Relaxed structures: ZrC

In ZrC, one C atom in 16 was replaced by B or S. All runs used one cell of 32 atoms, in which the atoms and the lattice relaxed.

B substituting for C in ZrC (Fm-3m), 1 in 16, relaxed in r2SCAN:
{"group": "Im-3m", "cell": {"a": 9.444}, "sites": [["B", "2a", 0, 0, 0], ["C", "6b", 0, 0, 0.5], ["C", "24h", 0, 0.2506, 0.2506], ["Zr", "8c", 0.25, 0.25, 0.25], ["Zr", "12d", 0, 0.25, 0.5], ["Zr", "12e", 0, 0, 0.2538]]}

B substituting for C in ZrC (Fm-3m), 1 in 16, relaxed in PBEsol:
{"group": "Im-3m", "cell": {"a": 9.358}, "sites": [["B", "2a", 0, 0, 0], ["C", "6b", 0, 0, 0.5], ["C", "24h", 0, 0.2504, 0.2504], ["Zr", "8c", 0.25, 0.25, 0.25], ["Zr", "12d", 0, 0.25, 0.5], ["Zr", "12e", 0, 0, 0.2542]]}

B substituting for C in ZrC (Fm-3m), 1 in 16, relaxed in HSE06:
{"group": "Im-3m", "cell": {"a": 9.402}, "sites": [["B", "2a", 0, 0, 0], ["C", "6b", 0, 0, 0.5], ["C", "24h", 0, 0.2506, 0.2506], ["Zr", "8c", 0.25, 0.25, 0.25], ["Zr", "12d", 0, 0.25, 0.5], ["Zr", "12e", 0, 0, 0.254]]}

B substituting for C in ZrC (Fm-3m), 1 in 16, relaxed in HSE03:
{"group": "Im-3m", "cell": {"a": 9.405}, "sites": [["B", "2a", 0, 0, 0], ["C", "6b", 0, 0, 0.5], ["C", "24h", 0, 0.2506, 0.2506], ["Zr", "8c", 0.25, 0.25, 0.25], ["Zr", "12d", 0, 0.25, 0.5], ["Zr", "12e", 0, 0, 0.2541]]}

S substituting for C in ZrC (Fm-3m), 1 in 16, relaxed in r2SCAN:
{"group": "Im-3m", "cell": {"a": 9.494}, "sites": [["C", "6b", 0, 0, 0.5], ["C", "24h", 0, 0.2503, 0.2503], ["S", "2a", 0, 0, 0], ["Zr", "8c", 0.25, 0.25, 0.25], ["Zr", "12d", 0, 0.25, 0.5], ["Zr", "12e", 0, 0, 0.2633]]}

S substituting for C in ZrC (Fm-3m), 1 in 16, relaxed in PBEsol:
{"group": "Im-3m", "cell": {"a": 9.408}, "sites": [["C", "6b", 0, 0, 0.5], ["C", "24h", 0, 0.2503, 0.2503], ["S", "2a", 0, 0, 0], ["Zr", "8c", 0.25, 0.25, 0.25], ["Zr", "12d", 0, 0.25, 0.5], ["Zr", "12e", 0, 0, 0.2625]]}

S substituting for C in ZrC (Fm-3m), 1 in 16, relaxed in HSE06:
{"group": "Im-3m", "cell": {"a": 9.45}, "sites": [["C", "6b", 0, 0, 0.5], ["C", "24h", 0, 0.2502, 0.2502], ["S", "2a", 0, 0, 0], ["Zr", "8c", 0.25, 0.25, 0.25], ["Zr", "12d", 0, 0.25, 0.5], ["Zr", "12e", 0, 0, 0.2632]]}

S substituting for C in ZrC (Fm-3m), 1 in 16, relaxed in HSE03:
{"group": "Im-3m", "cell": {"a": 9.453}, "sites": [["C", "6b", 0, 0, 0.5], ["C", "24h", 0, 0.2502, 0.2502], ["S", "2a", 0, 0, 0], ["Zr", "8c", 0.25, 0.25, 0.25], ["Zr", "12d", 0, 0.25, 0.5], ["Zr", "12e", 0, 0, 0.2632]]}
